Magnetic moments of La5MnOs3O16 (P-1)

The starting structure is Materials Project mp-644707.

VASP relaxed the atoms and the lattice in PBE+U, with PBE PAW potentials (O, Mn_pv, La, Os), a 520 eV cutoff, Gaussian smearing of 0.05 eV, U = 3.9 eV on Mn d and 4×4×2 k-points along the computed cell's own vectors. r2SCAN was run once at that geometry, with no U, from the same starting spins. The spins are collinear and spin–orbit coupling is left out, so no moment has an orbital part. An atom's moment is the part within a sphere round it, so the atoms' moments needn't add up to the cell's. In a test, such moments on V to Ni lay typically 0.2 to 0.4 μB from measured ordered moments. In a test, a search of spin orders like the one below ended with antiparallel spins for three in four known antiferromagnets, and with parallel ones for seven in eight ferromagnets.

Computing times, on virtual CPUs of a shared Intel Xeon server
Method | k-points | Work | Runs | Total CPU time
PBE+U (VASP) | 4×4×2 | 1 cell of 25 atoms, relaxed | 8 | 18 h
r2SCAN (VASP) | 4×4×2 | 1 cell of 25 atoms, fixed geometry | 1 | 2.2 h
A total includes any relaxation, mostly from another method's geometry, and further runs for band edges, spin states, other properties or references, whose cells and meshes can differ.

In a metal, r2SCAN tends to overstate moments. The PBE+U formation energy is against the pure elements, each relaxed by the same method but with no U on Mn. It includes the fitted corrections of Wang et al. (2021) that the Materials Project uses: −0.687 eV for each O and −1.668 eV for each Mn. In a test on known compounds, such values lay typically 0.05 eV per atom from measured enthalpies, and over 0.18 in one case of ten. It doesn't show whether the crystal is stable against other compounds.

Property | Method and value
Net spin moment of the 25-atom cell | PBE+U gives 2.09 μB, r2SCAN gives 1.91 μB
Formation energy | PBE+U gives −2.800 eV/atom
Volume | PBE+U gives 13.28 Å³ per atom

In PBE+U the state given has antiparallel spins that don't cancel, and no gap or one of under 0.1 eV. Its spins started with sizes of 5 μB on Mn and 1 μB on some of the Os. The crystal was first relaxed from a start with parallel spins, and one other pattern of signs was then tried at that geometry. That lay 31 meV per atom of Mn or Os below the first state, so it was relaxed in its turn and is the one given. The first had parallel spins, with a net moment of 7.88 μB for this cell. An order that wasn't tried may lie lower. The relaxation kept the symmetry of the atoms and their starting spins. Any distortions of under 0.02 Å were then averaged out.

The crystal is triclinic (P-1). Its 25-atom cell in extended XYZ format, in Å:
25
Lattice="5.7034 0.0032 -0.0069 -0.0829 5.7106 -0.0018 -0.6854 -0.7297 10.191" pbc="T T T"
O 1.48 1.448 4.409
O 3.455 3.536 5.774
O 0.837 0.778 6.875
O 4.098 4.206 3.307
O 2.509 2.52 8.111
O 2.426 2.464 2.071
O 4.608 4.658 8.273
O 0.327 0.326 1.909
O 3.548 0.784 6.433
O 1.387 4.2 3.749
O 0.709 3.485 6.432
O 4.226 1.499 3.751
O 0.964 3.971 10.137
O 3.971 1.013 0.045
O 4.63 4.012 0.362
O 0.305 0.972 9.82
Mn 2.81 2.857 -0.004
La 2.759 0.017 2.079
La 2.176 4.967 8.103
La -0.008 2.734 2.143
La 4.943 2.25 8.04
La -0.343 -0.365 5.096
Os 2.11 2.114 6.174
Os 2.825 2.87 4.008
Os 0 0 0

Spin moments in μB, in the same order of atoms:
PBE+U: 0.00 0.00 0.00 0.00 0.01 0.01 −0.13 −0.13 0.00 0.00 0.00 0.00 −0.07 −0.07 −0.08 −0.08 4.53 −0.02 −0.02 −0.02 −0.02 0.00 0.01 0.01 −1.86
r2SCAN: 0.01 0.01 0.00 0.00 0.02 0.02 −0.14 −0.14 0.00 0.00 0.00 0.00 −0.06 −0.06 −0.07 −0.07 4.37 −0.01 −0.01 −0.01 −0.01 0.00 0.01 0.01 −1.99